Relaxed structures from a DFT study of interstitial W in LiNbO3 (R3c)

They can include metastable forms and reference structures, such as a clean host or a free molecule. Learned potentials proposed many of the starting structures, and made any amorphous part.

A periodic cell (Li38Nb38O114W, charge +4), relaxed in r2SCAN:
191
Lattice="7.7065 10.3818 4.6279 12.8441 -1.4831 -4.6279 -5.1376 11.8649 -4.6279" pbc="T T T"
O 8.423 8.965 -7.653
O 6.075 10.424 -7.695
O 8.558 11.677 -7.691
Li 7.633 13.323 -6.96
Li 10.311 8.913 -6.906
Li 5.121 8.957 -6.532
Nb 10.077 14.826 -6.381
Nb 10.235 5.948 -6.264
Nb 2.579 10.348 -6.272
Nb 7.662 10.419 -6.237
O 11.931 14.773 -5.505
O 12.122 3.022 -5.375
O 9.265 4.585 -5.372
O 11.934 5.77 -5.374
O 9.595 7.487 -5.37
O 1.565 9.024 -5.392
O 11.834 9.029 -5.377
O -0.916 10.201 -5.373
O 9.346 10.206 -5.356
O 1.864 11.898 -5.376
O 6.995 11.939 -5.366
O 12.152 11.919 -5.358
O 4.135 13.451 -5.375
O 9.269 13.453 -5.379
O 6.815 14.647 -5.378
O 9.59 16.362 -5.363
O 6.85 5.839 -5.274
O 4.439 7.521 -5.33
O 6.687 9.045 -5.339
O 4.218 10.214 -5.327
O 11.979 17.773 -5.343
Li 10.226 2.94 -4.663
Li 12.84 7.445 -4.677
Li 10.255 11.866 -4.653
Li 2.549 7.426 -4.613
Li 7.731 7.476 -4.581
Li -0.049 11.85 -4.625
Li 5.135 11.877 -4.607
Li 7.667 16.286 -4.621
W 12.889 16.151 -4.454
Nb 10.171 17.908 -4.057
Nb 10.243 0.03 -3.962
Nb 12.761 4.509 -3.992
Nb 2.525 13.239 -4.007
Nb 12.801 13.421 -4.039
Nb 15.566 17.887 -3.991
Li 12.889 19.289 -3.986
Nb 7.724 4.45 -3.887
Nb -0.008 8.896 -3.924
Nb 10.253 8.942 -3.946
Nb -2.597 13.344 -3.933
Nb 7.702 13.36 -3.917
Nb 5.134 8.925 -3.837
O 11.396 16.393 -3.192
O 8.574 -0.212 -3.078
O 3.567 3.094 -3.069
O 13.784 3.077 -3.097
O 3.246 5.999 -3.059
O 13.509 5.979 -3.056
O 0.985 7.538 -3.061
O -1.697 8.728 -3.072
O 8.604 8.721 -3.053
O 13.735 8.722 -3.053
O 0.668 10.447 -3.066
O 16.09 10.425 -3.051
O 10.959 10.468 -3.073
O -1.588 11.999 -3.05
O 3.554 11.986 -3.051
O 8.707 12.001 -3.063
O 13.873 12.042 -3.079
O 0.89 13.175 -3.06
O 11.176 13.247 -3.068
O 3.295 14.847 -3.077
O -1.909 14.886 -3.053
O 8.39 14.912 -3.065
O 0.998 16.426 -3.085
O 6.149 16.446 -3.056
O 16.372 16.44 -3.061
O 13.699 17.617 -3.139
O 11.082 19.279 -3.051
O 5.817 1.52 -3.05
O 10.939 1.514 -3.047
O 8.711 3.071 -3.048
O 6.041 4.265 -3.041
O 11.146 4.269 -3.047
O 8.41 5.992 -3.021
O 6.124 7.547 -3.021
O 11.267 7.546 -3.049
O 3.444 8.74 -3.025
O 5.832 10.468 -3.019
O 6.028 13.172 -3.048
O 16.321 13.185 -3.026
O 13.611 14.98 -2.965
O 3.446 17.633 -3.015
O 8.645 17.634 -3.041
Li 7.717 1.481 -2.361
Li -0.012 5.938 -2.35
Li 15.375 5.92 -2.434
Li 12.857 10.436 -2.375
Li -0.033 14.832 -2.409
Li 5.132 5.929 -2.313
Li 10.249 5.934 -2.308
Li 2.547 10.375 -2.309
Li 7.717 10.396 -2.342
Li 5.219 14.798 -2.329
Li 15.471 14.829 -2.272
Li 10.259 14.869 -2.305
Li 7.686 19.281 -2.28
Nb 2.669 16.133 -1.798
Nb 12.758 7.427 -1.675
Nb 15.33 11.905 -1.661
Nb 5.167 20.82 -1.668
Nb 5.127 2.946 -1.625
Nb -0.022 2.971 -1.611
Nb 10.264 2.963 -1.597
Nb 2.547 7.408 -1.61
Nb 7.712 7.41 -1.6
Nb -0.014 11.873 -1.62
Nb 5.13 11.892 -1.59
Nb 10.306 11.921 -1.648
Nb 7.709 16.306 -1.601
Nb 12.894 16.355 -1.46
O 4.444 4.499 -0.755
O 6.714 6.047 -0.757
O 4.24 7.226 -0.761
O 14.558 7.237 -0.773
O 7.035 8.975 -0.751
O 9.293 10.535 -0.752
O 14.372 10.51 -0.76
O 19.527 10.492 -0.755
O 17.049 11.609 -0.755
O 9.603 13.433 -0.752
O 1.556 14.975 -0.779
O 9.407 16.138 -0.759
O 7.033 17.865 -0.757
O 4.092 19.385 -0.789
O 1.858 0.044 -0.737
O 4.118 1.597 -0.746
O 1.654 2.782 -0.74
O 6.804 2.772 -0.743
O 9.585 4.498 -0.715
O 1.548 6.047 -0.749
O 11.861 6.058 -0.727
O 9.395 7.237 -0.726
O 17.32 8.798 -0.694
O 12.152 8.94 -0.734
O 1.872 8.955 -0.744
O 4.147 10.512 -0.733
O 1.67 11.681 -0.741
O 6.809 11.72 -0.731
O 11.945 11.691 -0.744
O 4.433 13.438 -0.74
O 14.733 13.436 -0.723
O 6.708 14.961 -0.739
O 11.881 14.975 -0.724
O 4.222 16.164 -0.738
O 1.676 17.775 -0.684
O 1.603 20.537 -0.716
Li 5.141 8.884 -0.191
Li 7.671 4.444 -0.122
Li 2.547 4.454 -0.092
Li 15.413 8.974 -0.085
Li 10.277 8.896 -0.031
Li 2.535 13.361 0.02
Li 7.706 13.367 0.001
Li 12.843 13.354 0.011
Li 5.17 17.782 -0.036
Nb 7.791 10.418 0.624
Nb 5.105 5.895 0.661
Nb 10.27 5.935 0.707
Nb 2.544 10.409 0.673
Nb 12.87 10.371 0.681
Nb 5.135 14.839 0.709
Nb 10.255 14.842 0.714
O 3.434 5.762 1.532
O 5.855 7.449 1.522
O 13.845 8.987 1.543
O 6.037 10.236 1.549
O 10.952 7.467 1.583
O 3.537 8.979 1.552
O 8.691 9.034 1.556
O 11.156 10.197 1.568
O 8.39 11.937 1.566
O 6.129 13.479 1.57
O 8.589 14.66 1.581
O 5.811 16.395 1.562
Li 7.733 7.44 2.215
Li 5.121 11.936 2.3
Li 10.276 11.902 2.3
Nb 5.178 8.954 2.734
Li 7.67 10.425 4.581

A periodic cell (Li38Nb38O114W, charge +2, atomic moments summing to 1.9 μB), relaxed in r2SCAN:
191
Lattice="7.7065 10.3818 4.6279 12.8441 -1.4831 -4.6279 -5.1376 11.8649 -4.6279" pbc="T T T"
O 8.448 8.951 -7.71
O 6.118 10.503 -7.715
O 8.611 11.724 -7.739
Li 10.319 8.873 -7.013
Li 7.708 13.348 -7
Li 5.105 8.864 -6.946
Nb 7.677 10.38 -6.492
Nb 10.291 5.893 -6.268
Nb 10.318 14.924 -6.314
Nb 2.581 10.367 -6.239
O 12.086 11.854 -5.506
O 9.303 4.569 -5.356
O 6.845 5.729 -5.37
O 11.949 5.761 -5.36
O 4.537 7.49 -5.383
O 9.588 7.503 -5.391
O 1.602 8.993 -5.371
O 11.849 8.998 -5.395
O -0.865 10.188 -5.373
O 4.271 10.199 -5.38
O 1.902 11.914 -5.367
O 7.102 11.884 -5.361
O 4.167 13.455 -5.37
O 6.843 14.629 -5.392
O 11.972 14.655 -5.417
O 9.577 16.38 -5.366
O 11.848 17.896 -5.358
O 12.15 3.039 -5.348
O 6.828 9.107 -5.329
O 9.403 10.364 -5.337
O 9.403 13.438 -5.342
Li 2.617 7.384 -4.659
Li 7.683 7.392 -4.681
Li 5.151 11.835 -4.655
Li 0.013 11.851 -4.691
Li 10.274 2.971 -4.646
Li 12.883 7.398 -4.626
Li 7.7 16.347 -4.639
Li 12.855 16.275 -4.603
W 10.395 11.954 -4.36
Nb 10.22 0.054 -3.988
Nb 0.003 8.83 -3.968
Nb 5.122 8.84 -3.973
Nb 10.272 8.803 -3.989
Li 7.664 10.376 -3.975
Nb 12.741 13.248 -4.039
Nb -2.512 13.346 -3.959
Nb 7.635 13.412 -3.991
Nb 15.403 17.759 -3.955
Nb 7.713 4.472 -3.938
Nb 12.842 4.452 -3.919
Nb 2.592 13.329 -3.933
Nb 10.279 17.8 -3.916
O 8.597 -0.175 -3.054
O 5.829 1.54 -3.053
O 10.964 1.534 -3.064
O 8.716 3.085 -3.056
O 8.416 6.01 -3.073
O 13.522 6.001 -3.053
O 6.167 7.532 -3.064
O -1.656 8.707 -3.057
O 13.721 8.704 -3.07
O 8.589 8.834 -3.059
O 0.724 10.41 -3.087
O 5.914 10.419 -3.071
O 11.021 10.448 -3.103
O 16.082 10.435 -3.062
O 8.673 11.891 -3.093
O -1.565 11.951 -3.1
O 3.595 11.96 -3.068
O 13.778 11.967 -3.053
O 0.912 13.151 -3.063
O 6.037 13.175 -3.051
O 16.289 13.156 -3.071
O -1.872 14.89 -3.075
O 1.002 16.43 -3.06
O 6.139 16.422 -3.066
O 3.47 17.61 -3.056
O 8.593 17.61 -3.055
O 10.962 19.347 -3.058
O 3.563 3.097 -3.032
O 13.837 3.082 -3.035
O 6.051 4.278 -3.046
O 11.174 4.274 -3.038
O 3.258 6.005 -3.044
O 1.003 7.522 -3.045
O 11.236 7.529 -3.041
O 3.486 8.718 -3.047
O 3.257 14.873 -3.043
O 8.402 14.865 -3.044
O 13.451 14.909 -3.049
O 16.407 16.431 -3.048
O 11.245 16.459 -3.014
O 13.76 17.633 -3.043
O 11.034 13.295 -2.918
Li 0.012 14.816 -2.377
Li 15.362 14.809 -2.37
Li 7.696 1.477 -2.318
Li -0.004 5.927 -2.3
Li 5.139 5.939 -2.329
Li 10.281 5.915 -2.279
Li 15.411 5.966 -2.318
Li 2.623 10.349 -2.321
Li 12.852 10.347 -2.292
Li 5.133 14.835 -2.296
Li 7.716 19.277 -2.335
Li 10.244 14.919 -2.243
Li 7.712 10.361 -1.902
Nb 0.075 11.734 -1.719
Nb 12.876 16.207 -1.661
Nb 0.007 2.985 -1.594
Nb 5.166 2.974 -1.621
Nb 10.24 2.966 -1.645
Nb 2.579 7.403 -1.602
Nb 7.71 7.421 -1.618
Nb 12.858 7.418 -1.599
Nb 17.976 7.403 -1.596
Nb 5.149 11.823 -1.62
Nb 15.351 11.869 -1.649
Nb 2.565 16.28 -1.609
Nb 7.706 16.293 -1.626
Nb 5.157 20.748 -1.603
Nb 10.254 11.899 -1.506
O 1.902 0.06 -0.761
O 4.164 1.602 -0.752
O 9.392 7.229 -0.755
O 1.893 8.962 -0.751
O 1.686 2.799 -0.746
O 6.836 2.779 -0.738
O 4.474 4.508 -0.74
O 9.601 4.492 -0.737
O 1.585 6.054 -0.715
O 6.733 6.054 -0.736
O 11.852 6.055 -0.746
O 4.263 7.238 -0.74
O 14.524 7.249 -0.735
O 7.034 8.94 -0.703
O 17.285 8.943 -0.733
O 12.156 8.967 -0.749
O 4.151 10.481 -0.743
O 9.261 10.486 -0.683
O 14.404 10.497 -0.747
O 19.547 10.511 -0.747
O 1.693 11.683 -0.749
O 6.815 11.66 -0.707
O 11.94 11.701 -0.707
O 17.061 11.68 -0.75
O 4.48 13.375 -0.739
O 14.731 13.403 -0.739
O 1.578 14.948 -0.726
O 6.706 14.95 -0.739
O 11.832 14.958 -0.696
O 4.249 16.12 -0.743
O 9.376 16.119 -0.736
O 7.02 17.844 -0.739
O 1.901 17.856 -0.738
O 4.168 19.386 -0.735
O 1.679 20.587 -0.733
O 9.517 13.392 -0.637
Li 2.586 4.44 -0.038
Li 7.723 4.437 0.017
Li 5.144 8.894 0.006
Li 10.282 8.89 -0.002
Li 15.406 8.899 0.006
Li 2.572 13.342 -0.011
Li 7.659 13.336 0.04
Li 12.843 13.351 0.002
Li 5.129 17.78 -0.017
Nb 5.18 5.938 0.682
Nb 10.277 5.934 0.707
Nb 2.568 10.367 0.707
Nb 12.85 10.373 0.714
Nb 5.125 14.809 0.693
Nb 10.264 14.836 0.739
Nb 7.713 10.372 0.785
O 3.468 5.776 1.561
O 5.828 7.466 1.586
O 10.971 7.471 1.572
O 3.559 9.012 1.584
O 8.695 8.992 1.611
O 13.844 9.013 1.581
O 6.015 10.198 1.6
O 11.173 10.195 1.577
O 8.394 11.921 1.616
O 6.134 13.474 1.578
O 8.586 14.68 1.615
O 5.811 16.369 1.582
Li 7.718 7.394 2.319
Li 5.129 11.868 2.291
Li 10.287 11.862 2.316
Li 7.722 10.398 4.477

A periodic cell (Li38Nb38O114W, charge +3, atomic moments summing to 0.9 μB), relaxed in r2SCAN:
191
Lattice="7.7065 10.3818 4.6279 12.8441 -1.4831 -4.6279 -5.1376 11.8649 -4.6279" pbc="T T T"
Li 7.724 10.337 -8.846
O 8.598 11.655 -7.651
O 8.385 8.931 -7.642
O 6.157 10.454 -7.631
Li 5.12 8.875 -6.937
Li 10.272 8.879 -6.932
Li 7.767 13.338 -6.894
Nb 10.272 5.938 -6.227
Nb 2.556 10.367 -6.232
Nb 10.27 14.827 -6.226
Nb 7.717 10.359 -6.15
O 12.141 2.993 -5.382
O 6.796 5.739 -5.368
O 11.953 5.732 -5.375
O 4.443 7.471 -5.38
O 9.593 7.474 -5.354
O 1.556 9.015 -5.367
O 11.848 9.002 -5.363
O -0.922 10.22 -5.357
O 4.236 10.193 -5.375
O 1.882 11.924 -5.38
O 12.164 11.917 -5.368
O 4.145 13.48 -5.353
O 9.27 13.472 -5.361
O 11.949 14.646 -5.374
O 9.602 16.379 -5.361
O 9.302 4.583 -5.347
O 6.723 8.986 -5.331
O 9.408 10.205 -5.336
O 7.023 11.906 -5.329
O 6.822 14.675 -5.331
O 11.877 17.928 -5.34
Li 2.557 7.419 -4.657
Li 10.301 3.035 -4.578
Li 7.704 7.369 -4.623
Li 12.788 7.377 -4.637
Li 0.004 11.862 -4.63
Li 5.125 11.86 -4.626
Li 10.275 11.872 -4.65
Li 7.709 16.313 -4.618
Li 12.825 16.291 -4.591
Nb 7.677 4.334 -3.972
Nb 12.843 4.433 -3.93
Nb -0.014 8.888 -3.925
Nb 5.118 8.885 -3.922
Nb 10.281 8.884 -3.911
Nb -2.57 13.325 -3.917
Nb 12.877 13.337 -3.943
Nb 2.541 13.353 -3.939
Nb 7.697 13.36 -3.907
Nb 10.242 17.801 -3.91
Nb 15.422 17.788 -3.924
Nb 10.33 0.012 -3.779
O 16.164 10.392 -3.227
O 5.816 1.536 -3.055
O 13.851 3.083 -3.058
O 6.006 4.236 -3.061
O 11.171 4.241 -3.054
O 3.243 5.964 -3.061
O 8.352 5.979 -3.063
O 13.521 5.977 -3.061
O 0.972 7.513 -3.06
O -1.697 8.713 -3.065
O 3.431 8.697 -3.067
O 13.73 8.712 -3.061
O 0.67 10.43 -3.062
O 5.802 10.44 -3.082
O -1.593 11.963 -3.06
O 3.545 11.98 -3.075
O 8.703 11.988 -3.05
O 0.873 13.162 -3.062
O 6.013 13.177 -3.069
O 11.162 13.174 -3.06
O 16.292 13.168 -3.097
O -1.905 14.87 -3.051
O 3.221 14.897 -3.06
O 13.517 14.886 -3.063
O 0.965 16.446 -3.051
O 11.256 16.444 -3.058
O 16.392 16.427 -3.057
O 3.44 17.623 -3.061
O 13.729 17.611 -3.065
O 10.957 19.358 -3.074
O 8.626 -0.165 -3.039
O 3.526 3.071 -3.045
O 8.73 3.069 -3.033
O 6.099 7.527 -3.043
O 11.271 7.513 -3.046
O 8.599 8.723 -3.048
O 10.971 10.43 -3.043
O 13.825 11.982 -3.037
O 8.385 14.902 -3.035
O 6.11 16.445 -3.035
O 8.58 17.631 -3.036
O 11.045 1.511 -2.943
Li 7.682 10.384 -2.483
Li 5.15 5.907 -2.353
Li 10.262 5.908 -2.35
Li 2.557 10.369 -2.387
Li 5.11 14.815 -2.396
Li 10.267 14.86 -2.354
Li 7.706 1.48 -2.318
Li -0.024 5.944 -2.329
Li 15.366 5.916 -2.302
Li 12.848 10.364 -2.322
Li -0.037 14.805 -2.319
Li 15.394 14.793 -2.268
Li 7.685 19.282 -2.316
Nb 0.103 3.036 -1.686
Nb 2.555 7.349 -1.667
Nb 7.73 7.325 -1.679
Nb 17.988 7.306 -1.679
Nb 15.479 11.752 -1.733
Nb 5.076 11.863 -1.653
Nb 10.336 11.915 -1.68
Nb 2.487 16.345 -1.672
Nb 5.125 2.938 -1.627
Nb 10.284 2.978 -1.575
Nb 12.841 7.397 -1.614
Nb -0.017 11.848 -1.616
Nb 7.691 16.315 -1.603
Nb 12.854 16.328 -1.628
Nb 5.144 20.768 -1.631
O 17.27 9.035 -0.853
O 1.776 0.064 -0.759
O 4.11 1.584 -0.755
O 1.566 6.016 -0.759
O 14.534 7.216 -0.759
O 1.845 8.917 -0.772
O 6.989 8.94 -0.766
O 19.56 10.44 -0.78
O 4.139 10.465 -0.791
O 9.308 10.5 -0.755
O 1.667 11.664 -0.762
O 6.802 11.717 -0.801
O 11.97 11.682 -0.755
O 4.436 13.413 -0.778
O 4.222 16.18 -0.766
O 1.858 17.889 -0.768
O 4.11 19.424 -0.757
O 1.679 2.802 -0.729
O 6.792 2.784 -0.74
O 4.448 4.499 -0.726
O 9.584 4.526 -0.73
O 6.704 6.046 -0.729
O 11.851 6.055 -0.716
O 4.224 7.221 -0.749
O 9.373 7.246 -0.737
O 12.185 8.958 -0.747
O 14.486 10.48 -0.746
O 17.246 11.723 -0.65
O 9.584 13.39 -0.743
O 14.82 13.405 -0.743
O 6.704 14.94 -0.716
O 11.834 14.942 -0.748
O 1.576 14.957 -0.742
O 9.364 16.138 -0.732
O 7.001 17.869 -0.749
O 1.682 20.709 -0.747
Li 5.101 8.87 -0.103
Li 2.562 13.314 -0.084
Li 7.696 13.349 -0.066
Li 12.915 13.326 -0.057
Li 2.565 4.437 0.038
Li 7.703 4.443 -0.031
Li 10.325 8.881 -0.023
Li 15.415 8.865 0.005
Li 5.134 17.879 -0.02
Nb 7.74 10.363 0.416
Nb 5.092 5.918 0.646
Nb 2.5 10.248 0.591
Nb 10.315 14.804 0.64
Nb 5.048 14.979 0.573
Nb 10.262 5.928 0.696
Nb 12.86 10.37 0.685
O 3.56 9 1.549
O 8.565 14.628 1.534
O 3.463 5.764 1.578
O 5.82 7.517 1.55
O 10.904 7.505 1.57
O 13.844 9.017 1.569
O 8.592 9.12 1.62
O 11.171 10.194 1.56
O 5.975 10.396 1.621
O 8.294 11.882 1.585
O 5.978 13.392 1.553
O 5.819 16.365 1.577
Li 7.739 7.421 2.269
Li 10.266 11.834 2.266
W 5.049 11.997 2.519
Li 7.722 10.403 2.952

A periodic cell (Li16Nb16O48W, charge +3, atomic moments summing to 0.9 μB), relaxed in r2SCAN:
81
Lattice="-5.1376 -8.8986 0 -10.2753 0 0 -5.1376 -2.9662 -9.2559" pbc="T T T"
W -12.669 -7.292 -8.724
Nb -12.873 -10.52 -8.597
Nb -17.955 -10.375 -8.579
Nb -10.273 -6.014 -8.605
Nb -15.466 -5.858 -8.553
O -9.365 -10.59 -7.673
O -14.501 -10.506 -7.67
O -17.296 -8.831 -7.683
O -12.099 -8.836 -7.667
O -9.314 -7.348 -7.675
O -6.804 -6.128 -7.657
O -14.677 -4.399 -7.672
O -9.617 -4.348 -7.695
O -11.849 -2.834 -7.654
O -6.703 -2.847 -7.652
O -14.407 -7.271 -7.566
O -11.941 -5.974 -7.421
Li -7.749 -4.482 -7.118
Li -15.42 -8.931 -6.931
Li -10.232 -8.937 -6.916
Li -12.862 -4.359 -6.862
Nb -7.693 -7.467 -6.258
Nb -10.284 -3.055 -6.314
Nb -5.076 -2.923 -6.248
Nb -12.862 -7.398 -6.003
O -16.066 -10.331 -5.36
O -8.425 -5.901 -5.43
O -6.072 -4.377 -5.433
O -8.567 -3.124 -5.415
O -10.925 -10.346 -5.329
O -13.799 -8.847 -5.253
O -8.7 -8.818 -5.335
O -16.328 -7.64 -5.345
O -11.258 -4.295 -5.286
O -13.709 -3.158 -5.316
O -11.146 -7.585 -5.236
O -13.586 -5.879 -5.161
Li -12.803 -1.508 -4.672
Li -7.646 -1.518 -4.676
Li -5.197 -6.005 -4.648
Li -10.25 -5.895 -4.601
Nb -7.655 -4.443 -4.21
Nb -15.44 -9.051 -3.955
Nb -10.171 -8.887 -3.904
Nb -12.858 -4.426 -3.865
O -14.731 -7.403 -3.058
O -6.681 -5.764 -3.09
O -11.922 -9.129 -3.023
O -6.815 -9.089 -3.03
O -11.798 -5.772 -2.975
O -9.253 -4.723 -3.036
O -7.08 -2.993 -3.048
O -12.121 -2.884 -2.988
O -4.132 -1.39 -2.988
O -9.526 -7.407 -2.938
O -4.207 -4.559 -2.917
O -9.321 -1.434 -2.941
Li -7.605 -7.451 -2.428
Li -10.244 -3.083 -2.424
Li -5.184 -2.962 -2.369
Li -12.8 -7.418 -2.336
Li -7.667 -4.629 -1.826
Nb -5.065 -6.086 -1.735
Nb -7.634 -1.42 -1.704
Nb -10.277 -5.908 -1.619
Nb -2.545 -1.526 -1.621
O -5.951 -4.471 -0.76
O -6.025 -1.731 -0.752
O -13.493 -8.874 -0.718
O -8.373 -8.796 -0.739
O -11.205 -7.295 -0.706
O -6.142 -7.276 -0.74
O -13.708 -6.153 -0.745
O -10.899 -4.355 -0.736
O -11.132 -1.64 -0.678
O -8.505 -5.839 -0.603
O -8.502 -3.038 -0.634
O -3.497 -2.816 -0.643
Li -15.362 -8.873 -0.02
Li -12.826 -4.487 -0.017
Li -5.148 -0.069 -0.026

A periodic cell (Li16Nb16O48W, charge +3, atomic moments summing to 2.8 μB), relaxed in r2SCAN:
81
Lattice="-5.1376 -8.8986 0 -10.2753 0 0 -5.1376 -2.9662 -9.2559" pbc="T T T"
Nb -17.88 -10.358 -8.832
Nb -12.917 -10.408 -8.586
Nb -15.405 -5.915 -8.557
Nb -10.375 -5.842 -8.603
O -14.553 -10.524 -7.653
O -9.352 -10.473 -7.667
O -17.396 -8.873 -7.672
O -12.091 -8.862 -7.659
O -14.439 -7.306 -7.653
O -9.42 -7.338 -7.666
O -12.004 -6.124 -7.684
O -6.837 -6.127 -7.667
O -9.645 -4.351 -7.673
O -11.918 -2.754 -7.654
O -6.707 -2.809 -7.681
O -14.734 -4.406 -7.615
Li -15.468 -8.892 -6.975
Li -12.826 -4.423 -6.956
Li -7.743 -4.412 -6.972
W -10.279 -8.923 -6.735
Li -17.936 -10.389 -6.295
Nb -7.695 -7.342 -6.291
Nb -5.146 -2.982 -6.283
Nb -12.949 -7.373 -6.243
Nb -10.295 -2.954 -6.236
O -16.215 -10.319 -5.361
O -8.683 -8.898 -5.37
O -13.863 -8.76 -5.352
O -16.348 -7.595 -5.357
O -11.151 -7.578 -5.371
O -8.439 -5.88 -5.367
O -13.559 -5.842 -5.352
O -11.325 -4.299 -5.373
O -6.169 -4.314 -5.365
O -8.633 -3.126 -5.354
O -13.747 -3.001 -5.352
O -11.035 -10.265 -5.339
Li -10.309 -5.883 -4.663
Li -12.907 -10.36 -4.636
Li -5.162 -5.917 -4.603
Li -2.625 -1.478 -4.205
Nb -7.691 -4.418 -3.96
Nb -15.477 -8.88 -3.929
Nb -12.863 -4.414 -3.915
Nb -10.3 -8.881 -3.792
O -14.792 -7.342 -3.074
O -11.863 -5.77 -3.055
O -6.749 -5.788 -3.054
O -9.411 -4.603 -3.064
O -4.276 -4.608 -3.088
O -9.309 -1.35 -3.057
O -6.842 -9.092 -2.995
O -11.992 -9.025 -2.992
O -9.563 -7.338 -3.025
O -12.204 -2.881 -2.98
O -7.059 -2.88 -3.049
O -4.189 -1.357 -2.943
Li -12.909 -7.342 -2.503
Li -10.309 -2.93 -2.375
Li -7.687 -7.416 -2.333
Li -5.183 -2.987 -2.349
Nb -10.216 -5.813 -1.669
Nb -5.196 -5.903 -1.632
Nb -7.791 -1.482 -1.646
Nb -2.577 -1.507 -1.523
O -11.227 -7.297 -0.791
O -13.747 -6.087 -0.803
O -5.844 -4.351 -0.763
O -13.608 -8.847 -0.727
O -8.418 -8.823 -0.691
O -6.163 -7.258 -0.739
O -8.616 -6.063 -0.693
O -10.984 -4.384 -0.706
O -8.742 -2.848 -0.724
O -11.176 -1.637 -0.66
O -6.094 -1.641 -0.716
O -3.565 -2.848 -0.642
Li -10.28 -8.895 -0.002
Li -5.191 -8.843 -0.034
Li -2.589 -4.456 -0.044
Li -7.698 -4.418 -0.033

A periodic cell (Li16Nb16O48W, charge +2), relaxed in r2SCAN:
81
Lattice="-5.1376 -8.8986 0 -10.2753 0 0 -5.1376 -2.9662 -9.2559" pbc="T T T"
W -7.726 -7.229 -8.987
Nb -10.079 -5.896 -8.653
Nb -17.953 -10.444 -8.587
Nb -12.838 -10.356 -8.557
Li -10.287 -8.904 -8.561
Nb -15.5 -6.033 -8.642
O -14.51 -10.543 -7.695
O -9.366 -10.432 -7.661
O -12.029 -8.845 -7.699
O -17.244 -8.742 -7.745
O -14.439 -7.289 -7.69
O -11.858 -6.167 -7.674
O -14.812 -4.37 -7.665
O -9.5 -4.369 -7.687
O -11.837 -2.832 -7.653
O -6.706 -2.788 -7.663
O -9.286 -7.474 -7.557
O -6.975 -6.031 -7.547
Li -15.371 -8.885 -6.97
Li -12.854 -4.511 -7.029
Li -7.677 -4.347 -6.899
Li -10.239 -8.952 -6.492
Nb -12.741 -7.312 -6.343
Nb -10.245 -2.966 -6.265
Nb -5.079 -3.035 -6.298
Nb -7.733 -7.42 -6.048
O -16.039 -10.314 -5.385
O -13.797 -8.779 -5.41
O -13.475 -5.842 -5.414
O -11.21 -4.332 -5.391
O -13.686 -3.132 -5.408
O -8.557 -3.133 -5.35
O -10.894 -10.333 -5.285
O -16.268 -7.557 -5.349
O -11.168 -7.642 -5.306
O -6.136 -4.288 -5.329
O -8.653 -8.827 -5.215
O -8.436 -5.894 -5.222
Li -15.352 -5.876 -4.822
Li -12.777 -10.362 -4.721
Li -12.762 -1.518 -4.703
Li -10.318 -5.979 -4.628
Nb -15.208 -8.889 -4.038
Nb -12.769 -4.405 -3.97
Nb -10.322 -8.977 -3.863
Nb -7.726 -4.359 -3.938
O -6.727 -9.013 -3.101
O -14.613 -7.345 -3.052
O -11.824 -5.788 -3.088
O -6.701 -5.794 -3.056
O -4.206 -4.591 -3.118
O -12.104 -2.844 -3.139
O -11.972 -9.053 -2.979
O -9.597 -7.355 -3.022
O -9.353 -4.574 -3
O -7.01 -2.886 -2.974
O -9.255 -1.353 -3.031
O -4.154 -1.367 -2.924
Li -12.756 -7.386 -2.355
Li -7.702 -7.367 -2.365
Li -5.096 -2.979 -2.365
Li -10.276 -2.939 -2.358
Nb -5.159 -5.911 -1.855
Nb -2.414 -1.274 -1.787
Nb -10.209 -5.985 -1.679
Nb -7.683 -1.495 -1.564
O -11.089 -4.395 -0.863
O -3.338 -2.869 -0.86
O -8.311 -8.747 -0.774
O -11.142 -1.644 -0.753
O -13.519 -8.763 -0.701
O -11.27 -7.261 -0.736
O -6.004 -7.191 -0.701
O -8.57 -6.048 -0.727
O -5.68 -4.396 -0.746
O -8.691 -2.799 -0.662
O -6.028 -1.645 -0.679
O -13.709 -5.892 -0.623
Li -10.205 -8.87 -0.05
Li -7.631 -4.387 -0.022
Li -10.273 -0.023 -0.004
